Relaxed structures: MgScHf

The outermost plane of Mg on both faces of a (100) film of MgScHf was replaced by Zn, Ag or In. The film has 15 atoms in its cell. They relaxed, at the in-plane lattice that an earlier step gave it.

A (100) film of MgScHf, about 8 Å thick, relaxed in PBEsol:
15
Lattice="3.1733 0 0 0 13.2329 0 0 0 19.3467" pbc="T T F"
Mg 0 5.416 6.423
Sc 0 10.344 6.487
Hf 0 0.831 6.698
Mg 1.587 7.802 7.714
Sc 1.587 3.187 8.071
Hf 1.587 12.105 8.257
Hf 0 1.154 9.673
Mg 0 5.692 9.673
Sc 0 9.811 9.673
Hf 1.587 12.105 11.089
Sc 1.587 3.187 11.275
Mg 1.587 7.802 11.632
Hf 0 0.831 12.649
Mg 0 5.416 12.923
Sc 0 10.344 12.86

A (100) film of MgScHf, about 8 Å thick, with Zn for the outermost Mg, relaxed in PBEsol:
15
Lattice="3.1733 0 0 0 13.2329 0 0 0 19.4999" pbc="T T F"
Sc 0 10.387 6.538
Hf 0 0.795 6.83
Zn 0 5.391 6.965
Mg 1.587 7.729 7.571
Sc 1.587 3.28 8.131
Hf 1.587 12.065 8.36
Hf 0 1.201 9.75
Mg 0 5.84 9.75
Sc 0 9.693 9.75
Hf 1.587 12.065 11.14
Sc 1.587 3.28 11.369
Mg 1.587 7.729 11.929
Zn 0 5.391 12.535
Hf 0 0.795 12.67
Sc 0 10.387 12.962

A (100) film of MgScHf, about 8 Å thick, with Ag for the outermost Mg, relaxed in PBEsol:
15
Lattice="3.1733 0 0 0 13.2329 0 0 0 19.4999" pbc="T T F"
Sc 0 10.401 6.585
Hf 0 0.803 6.805
Ag 0 5.434 6.961
Mg 1.587 7.696 7.76
Sc 1.587 3.249 8.119
Hf 1.587 12.113 8.367
Hf 0 1.212 9.75
Mg 0 5.66 9.75
Sc 0 9.762 9.75
Hf 1.587 12.113 11.133
Sc 1.587 3.249 11.381
Mg 1.587 7.696 11.74
Ag 0 5.434 12.539
Hf 0 0.803 12.695
Sc 0 10.401 12.915

A (100) film of MgScHf, about 8 Å thick, with In for the outermost Mg, relaxed in PBEsol:
15
Lattice="3.1733 0 0 0 13.2329 0 0 0 19.4999" pbc="T T F"
Sc 0 10.424 6.522
In 0 5.416 6.665
Hf 0 0.772 6.793
Mg 1.587 7.796 7.731
Sc 1.587 3.203 8.095
Hf 1.587 12.074 8.346
Hf 0 1.18 9.75
Mg 0 5.716 9.75
Sc 0 9.759 9.75
Hf 1.587 12.074 11.154
Sc 1.587 3.203 11.405
Mg 1.587 7.796 11.769
Hf 0 0.772 12.707
In 0 5.416 12.835
Sc 0 10.424 12.978
